Relaxed structures: BiFeO3

In BiFeO3, one Fe atom in 6 was replaced by Ti or Mn. All runs used one cell of 30 atoms, in which the atoms and the lattice relaxed.

Ti substituting for Fe in BiFeO3 (R3c), 1 in 6, spin-polarized, relaxed in PBEsol (VASP):
30
Lattice="-5.5636 0 0 -2.7818 4.8182 0 0 0 -13.6578" pbc="T T T"
Bi 0 0 -13.528
O -6.67 2.087 -13.021
O -4.035 2.816 -13.021
O -5.985 4.733 -13.021
Fe -2.782 1.606 -12.152
Bi -5.564 3.212 -11.302
O -1.675 0.482 -10.752
O -4.309 1.21 -10.752
O -2.361 3.126 -10.752
Fe 0 0 -9.889
Bi -2.782 1.606 -9.067
O -5.975 1.52 -8.478
O -3.892 3.703 -8.478
O -6.824 4.414 -8.478
Fe -5.564 3.212 -7.625
Bi 0 0 -6.816
O -4.456 2.108 -6.187
O -7.073 2.805 -6.187
O -5.161 4.723 -6.187
Fe -2.782 1.606 -5.349
Bi -5.564 3.212 -4.559
O -3.961 0.502 -3.88
O -1.236 1.137 -3.88
O -3.148 3.18 -3.88
Ti 0 0 -3
Bi -2.782 1.606 -2.166
O -5.132 1.488 -1.628
O -7.272 3.7 -1.628
O -4.286 4.448 -1.628
Fe -5.564 3.212 -0.711

Mn substituting for Fe in BiFeO3 (R3c), 1 in 6, spin-polarized, relaxed in PBEsol (VASP):
30
Lattice="-5.5509 -0.0047 0.0022 -2.7714 4.7862 0.0019 0.0054 -0.0024 -13.5993" pbc="T T T"
Bi -0.027 0.021 -13.485
O -6.684 2.085 -12.978
O -4.06 2.782 -12.966
O -5.976 4.707 -12.955
Fe -2.796 1.603 -12.096
Bi -5.572 3.198 -11.263
O -1.678 0.481 -10.699
O -4.313 1.187 -10.689
O -2.384 3.107 -10.695
Fe -0.018 0.002 -9.816
Bi -2.794 1.591 -8.997
O -5.982 1.502 -8.416
O -3.9 3.668 -8.418
O -6.826 4.374 -8.414
Fe -5.569 3.182 -7.55
Bi -2.795 4.774 -6.713
O -4.463 2.091 -6.15
O -5.15 4.698 -6.159
O -7.073 2.783 -6.122
Fe -2.806 1.574 -5.312
Bi -5.558 3.183 -4.446
O -3.882 0.536 -3.867
O -1.185 1.15 -3.835
O -3.155 3.198 -3.843
Mn -5.537 0.004 -2.92
Bi -2.767 1.598 -2.196
O -7.239 3.724 -1.67
O -5.155 1.466 -1.644
O -4.284 4.404 -1.597
Fe -5.569 3.201 -0.764
